Relaxed structures: SrAl2

The amount of Ba in SrAl2 was varied, by putting it in place of one Sr atom in cells of 48, 24 and 12 atoms. In each cell the atoms and the lattice relaxed.

SrAl2 (Fd-3m), relaxed in LDA (GPAW):
{"group": "Fd-3m", "origin": 2, "cell": {"a": 8.122}, "sites": [["Al", "16d", 0, 0, 0.5], ["Sr", "8a", 0.125, 0.125, 0.125]]}

SrAl2 (Fd-3m), relaxed in PBE+D3 (CP2K):
{"group": "Fd-3m", "origin": 2, "cell": {"a": 8.203}, "sites": [["Al", "16d", 0, 0, 0.5], ["Sr", "8a", 0.125, 0.125, 0.125]]}

Ba substituting for Sr in SrAl2 (Fd-3m), 6.25% Ba, relaxed in PBEsol (VASP):
{"group": "F-43m", "cell": {"a": 16.431}, "sites": [["Al", "16e", 0.0619, 0.0619, 0.5619], ["Al", "16e", 0.0624, 0.0624, 0.0624], ["Al", "48h", 0.0611, 0.1866, 0.6866], ["Al", "48h", 0.0625, 0.1873, 0.1873], ["Ba", "4d", 0.25, 0.25, 0.75], ["Sr", "4c", 0.25, 0.25, 0.25], ["Sr", "16e", 0.1252, 0.1252, 0.3748], ["Sr", "16e", 0.1255, 0.1255, 0.8745], ["Sr", "24f", 0, 0, 0.2498]]}

Ba substituting for Sr in SrAl2 (Fd-3m), 6.25% Ba, relaxed in PBE+D3 (CP2K):
{"group": "F-43m", "cell": {"a": 16.438}, "sites": [["Al", "16e", 0.0619, 0.0619, 0.5619], ["Al", "16e", 0.0625, 0.0625, 0.0625], ["Al", "48h", 0.0609, 0.1864, 0.6864], ["Al", "48h", 0.0625, 0.1874, 0.1874], ["Ba", "4d", 0.25, 0.25, 0.75], ["Sr", "4c", 0.25, 0.25, 0.25], ["Sr", "16e", 0.1253, 0.1253, 0.3747], ["Sr", "16e", 0.1253, 0.1253, 0.8747], ["Sr", "24f", 0, 0, 0.2498]]}

Ba substituting for Sr in SrAl2 (Fd-3m), 12.5% Ba, relaxed in PBEsol (VASP):
{"group": "P-43m", "cell": {"a": 8.228}, "sites": [["Al", "4e", 0.1238, 0.1238, 0.1238], ["Al", "12i", 0.1219, 0.3728, 0.3728], ["Ba", "1b", 0.5, 0.5, 0.5], ["Sr", "3d", 0, 0, 0.5], ["Sr", "4e", 0.2514, 0.2514, 0.7486]]}

Ba substituting for Sr in SrAl2 (Fd-3m), 12.5% Ba, relaxed in PBE+D3 (CP2K):
{"group": "P-43m", "cell": {"a": 8.235}, "sites": [["Al", "4e", 0.1238, 0.1238, 0.1238], ["Al", "12i", 0.1215, 0.3726, 0.3726], ["Ba", "1b", 0.5, 0.5, 0.5], ["Sr", "3d", 0, 0, 0.5], ["Sr", "4e", 0.2511, 0.2511, 0.7489]]}

Ba substituting for Sr in SrAl2 (Fd-3m), 25% Ba, relaxed in PBEsol (VASP):
{"group": "P-4m2", "cell": {"a": 5.837, "c": 8.233}, "sites": [["Al", "4j", 0, 0.2518, 0.3796], ["Al", "4k", 0.2516, 0.5, 0.1297], ["Ba", "1a", 0, 0, 0], ["Sr", "1c", 0.5, 0.5, 0.5], ["Sr", "2g", 0, 0.5, 0.7529]]}

Ba substituting for Sr in SrAl2 (Fd-3m), 25% Ba, relaxed in LDA (GPAW):
{"group": "P-4m2", "cell": {"a": 5.784, "c": 8.165}, "sites": [["Al", "4j", 0, 0.2522, 0.38], ["Al", "4k", 0.2522, 0.5, 0.1303], ["Ba", "1a", 0, 0, 0], ["Sr", "1c", 0.5, 0.5, 0.5], ["Sr", "2g", 0, 0.5, 0.7529]]}

Ba substituting for Sr in SrAl2 (Fd-3m), 25% Ba, relaxed in r2SCAN (VASP):
{"group": "P-4m2", "cell": {"a": 5.887, "c": 8.31}, "sites": [["Al", "4j", 0, 0.2524, 0.3805], ["Al", "4k", 0.2522, 0.5, 0.1308], ["Ba", "1a", 0, 0, 0], ["Sr", "1c", 0.5, 0.5, 0.5], ["Sr", "2g", 0, 0.5, 0.7532]]}

Ba substituting for Sr in SrAl2 (Fd-3m), 25% Ba, relaxed in PBE+D3 (CP2K):
{"group": "P-4m2", "cell": {"a": 5.847, "c": 8.246}, "sites": [["Al", "4j", 0, 0.2523, 0.3801], ["Al", "4k", 0.252, 0.5, 0.1303], ["Ba", "1a", 0, 0, 0], ["Sr", "1c", 0.5, 0.5, 0.5], ["Sr", "2g", 0, 0.5, 0.7523]]}
